Computed properties of Mg5Cu3 (Cmmm)

This crystal was modelled from Mg5Au3 (Cmmm) by replacing Au by Ag, then replacing Ag by Cu.

r2SCAN: meta-GGA DFT (VASP), gave the structure
MACE-MPA-0: machine-learned potential, relaxed for itself

Computing times, on virtual CPUs of a shared Intel Xeon server
Method | k-points | One run
r2SCAN (VASP) | 7×7×8 | not given
r2SCAN (GPAW) | 7×7×8 | 4.7 min on 6 CPUs
MACE-MPA-0 | n/a | under 1 s on 1 CPU
One run is the wall time to compute the 8-atom cell from scratch, at fixed geometry with those k-points, plus any analysis of its bands, orbitals and charges, which differs between methods.

The density of states is a broadened average over interpolated bands, and can be 20% or more from the value at the Fermi level itself.

The crystal is orthorhombic (Cmmm). Its primitive cell in extended XYZ format, in Å:
8
Lattice="3.3533 -4.4787 0 3.3533 4.4787 0 0 0 4.4335" pbc="T T T"
Mg 0 0 0
Mg 1.677 2.239 0
Mg 1.677 -2.239 0
Mg 1.868 0 2.217
Mg 4.838 0 2.217
Cu 3.353 0 0
Cu 3.353 -2.401 2.217
Cu 3.353 2.401 2.217

At 0 K, MACE-MPA-0 finds it unstable, with imaginary vibration in a supercell of 64 atoms (down to 30i cm⁻¹).

Property | r2SCAN | MACE-MPA-0
Formation energy (eV/atom) | −0.012 | −0.026
Volume per atom (Å³) | 16.65 | 17.17
Bulk modulus (GPa) | n/a | 54
Density of states at E_F (states/eV per atom) | 0.29 | n/a

It has no band gap in r2SCAN.